MgZnGa4N4F4 (F-43m)

MgZnGa4N4F4 was built from MgAl2N2F2 (F-43m; itself made from MgCr2O4 by substitution) by replacing Al by Sc, then replacing 50% of the Mg by Zn in an ordered pattern, then replacing Sc by Ga.

Structure relaxed by PBE in the program VASP. Relaxed separately: the machine-learned potential SevenNet-0.

Computing times, on virtual CPUs of a shared server
Method | k-points | One run
PBE (VASP) | 7×7×7 | 3.8 min on 2 CPUs
SevenNet-0 | n/a | under 1 s on 1 CPU
One run is the wall time to compute the 14-atom cell from scratch, at fixed geometry with those k-points, plus any analysis of its bands, orbitals and charges, which differs between methods.

The density of states is a broadened average over interpolated bands, and can be 20% or more from the value at the Fermi level itself. The orbitals' densities at the program's own Fermi level add up to more than the PBE density of states. Two such values in three are over 10% too low, and some by half.

data_MgZnGa4N4F4
_symmetry_space_group_name_H-M 'F-43m'
_symmetry_Int_Tables_number 216
_cell_length_a 8.842
_cell_length_b 8.842
_cell_length_c 8.842
_cell_angle_alpha 90
_cell_angle_beta 90
_cell_angle_gamma 90
loop_
_atom_site_label
_atom_site_fract_x
_atom_site_fract_y
_atom_site_fract_z
N1 0.1321 0.1321 0.8679
F1 0.1183 0.1183 0.3817
Zn1 0 0 0
Mg1 0.25 0.25 0.25
Ga1 0.1435 0.1435 0.6435

Property | Method and value
Formation energy (eV/atom) | PBE gives −1.012, SevenNet-0 gives −1.061
Volume per atom (Å³) | PBE gives 12.34, SevenNet-0 gives 12.45
Bulk modulus (GPa) | SevenNet-0 gives 105
Density of states within 0.4 eV of E_F (states/eV per atom) | PBE gives 0.06

It has no band gap in PBE.

At 0 K, SevenNet-0 finds no imaginary vibration at the zone centre.